Crystal record: Ti2PdPtGeSi (Pmm2)

Ti2PdPtGeSi was modelled from Ti2Pt2GeSi (P-4m2; itself made from TiPtGe by substitution) by making a 1 + 1 superlattice of Pt and Pd (001) planes.

How was it computed?
Structure relaxed by PBE in the program GPAW. Also run on that structure: G0W0@PBE (ABINIT). Relaxed separately: the machine-learned potential PET-MAD-S 1.6+D3(BJ).

Computing times, on virtual CPUs of a shared server
Method | k-points | One run
PBE (GPAW) | 7×7×5 | 5 min on 2 CPUs
revTPSS (VASP) | 7×7×5 | not given
r2SCAN0 (VASP) | 4×4×3 | not given
G0W0@PBE (ABINIT) | 3×3×2 | not given
PET-MAD-S 1.6+D3(BJ) | n/a | under 1 s on 1 CPU
One run is the wall time to compute the 6-atom cell from scratch, at fixed geometry with those k-points, plus any analysis of its bands, orbitals and charges, which differs between methods.

The G0W0@PBE k-mesh misses a band edge, which was reached by a step of 0.26 eV along the PBE bands. Spin-orbit coupling is left out of the properties listed below, though the crystal holds Pt.

Where are the atoms?
data_Ti2PdPtGeSi
_symmetry_space_group_name_H-M 'Pmm2'
_symmetry_Int_Tables_number 25
_cell_length_a 4.189
_cell_length_b 4.197
_cell_length_c 5.935
_cell_angle_alpha 90
_cell_angle_beta 90
_cell_angle_gamma 90
loop_
_atom_site_label
_atom_site_fract_x
_atom_site_fract_y
_atom_site_fract_z
Si1 0 0 0.5007
Ti1 0 0 0.999
Ti2 0.5 0.5 0.5012
Ge1 0.5 0.5 0.9981
Pd1 0 0.5 0.7437
Pt1 0.5 0 0.2573

What is known of its stability?
At 0 K, PET-MAD-S 1.6+D3(BJ) finds no imaginary vibration in a supercell of 48 atoms.

What does the calculation predict?
Property | Method and value
Band gap (eV) | PBE gives 0.80, G0W0@PBE gives 1.13
Formation energy (eV/atom) | PBE gives −0.760, PET-MAD-S 1.6+D3(BJ) gives −0.817
Volume per atom (Å³) | PBE gives 17.39, PET-MAD-S 1.6+D3(BJ) gives 16.78
Bulk modulus (GPa) | PET-MAD-S 1.6+D3(BJ) gives 155

In PBE the gap is nearly direct; the valence edge is mainly Ti d; the conduction edge is mainly Ti d and Pd d. The hybrid r2SCAN0 in the program VASP disagrees on the band gap, giving 1.94 eV.